Relaxed structures: Ga2CO

Hydrostatic pressure was applied to Ga2CO. The atoms and the lattice relaxed at each pressure.

Ga2CO (P3m1), relaxed in LAK (VASP):
{"group": "P3m1", "cell": {"a": 3.336, "c": 5.316}, "sites": [["C", "1a", 0, 0, 0.6148], ["Ga", "1a", 0, 0, 0.9813], ["Ga", "1b", "1/3", "2/3", 0.5309], ["O", "1b", "1/3", "2/3", 0.1231]]}

Ga2CO (P3m1), relaxed in PBEsol (SIESTA):
{"group": "P3m1", "cell": {"a": 3.32, "c": 5.255}, "sites": [["C", "1a", 0, 0, 0.6128], ["Ga", "1a", 0, 0, 0.983], ["Ga", "1b", "1/3", "2/3", 0.5294], ["O", "1b", "1/3", "2/3", 0.1248]]}

Ga2CO (P3m1), at 2.5 GPa, relaxed in PBE (VASP):
{"group": "P3m1", "cell": {"a": 3.32, "c": 5.273}, "sites": [["C", "1a", 0, 0, 0.613], ["Ga", "1a", 0, 0, 0.9823], ["Ga", "1b", "1/3", "2/3", 0.5297], ["O", "1b", "1/3", "2/3", 0.125]]}

Ga2CO (P3m1), at 2.5 GPa, relaxed in PBEsol (SIESTA):
{"group": "P3m1", "cell": {"a": 3.303, "c": 5.21}, "sites": [["C", "1a", 0, 0, 0.6122], ["Ga", "1a", 0, 0, 0.9839], ["Ga", "1b", "1/3", "2/3", 0.5289], ["O", "1b", "1/3", "2/3", 0.125]]}

Ga2CO (P3m1), at 5 GPa, relaxed in PBE (VASP):
{"group": "P3m1", "cell": {"a": 3.304, "c": 5.232}, "sites": [["C", "1a", 0, 0, 0.6125], ["Ga", "1a", 0, 0, 0.9829], ["Ga", "1b", "1/3", "2/3", 0.5292], ["O", "1b", "1/3", "2/3", 0.1253]]}

Ga2CO (P3m1), at 5 GPa, relaxed in PBEsol (SIESTA):
{"group": "P3m1", "cell": {"a": 3.287, "c": 5.174}, "sites": [["C", "1a", 0, 0, 0.6117], ["Ga", "1a", 0, 0, 0.9843], ["Ga", "1b", "1/3", "2/3", 0.5289], ["O", "1b", "1/3", "2/3", 0.1251]]}

Ga2CO (P3m1), at 7.5 GPa, relaxed in PBE (VASP):
{"group": "P3m1", "cell": {"a": 3.289, "c": 5.195}, "sites": [["C", "1a", 0, 0, 0.612], ["Ga", "1a", 0, 0, 0.9836], ["Ga", "1b", "1/3", "2/3", 0.5289], ["O", "1b", "1/3", "2/3", 0.1255]]}

Ga2CO (P3m1), at 7.5 GPa, relaxed in PBEsol (SIESTA):
{"group": "P3m1", "cell": {"a": 3.274, "c": 5.136}, "sites": [["C", "1a", 0, 0, 0.6111], ["Ga", "1a", 0, 0, 0.9852], ["Ga", "1b", "1/3", "2/3", 0.5286], ["O", "1b", "1/3", "2/3", 0.125]]}

Ga2CO (P3m1), at 10 GPa, relaxed in PBE (VASP):
{"group": "P3m1", "cell": {"a": 3.275, "c": 5.16}, "sites": [["C", "1a", 0, 0, 0.6115], ["Ga", "1a", 0, 0, 0.9842], ["Ga", "1b", "1/3", "2/3", 0.5287], ["O", "1b", "1/3", "2/3", 0.1255]]}

Ga2CO (P3m1), at 10 GPa, relaxed in LAK (VASP):
{"group": "P3m1", "cell": {"a": 3.279, "c": 5.156}, "sites": [["C", "1a", 0, 0, 0.6126], ["Ga", "1a", 0, 0, 0.9843], ["Ga", "1b", "1/3", "2/3", 0.5288], ["O", "1b", "1/3", "2/3", 0.1242]]}

Ga2CO (P3m1), at 10 GPa, relaxed in PBEsol (SIESTA):
{"group": "P3m1", "cell": {"a": 3.262, "c": 5.102}, "sites": [["C", "1a", 0, 0, 0.6106], ["Ga", "1a", 0, 0, 0.986], ["Ga", "1b", "1/3", "2/3", 0.5285], ["O", "1b", "1/3", "2/3", 0.1249]]}
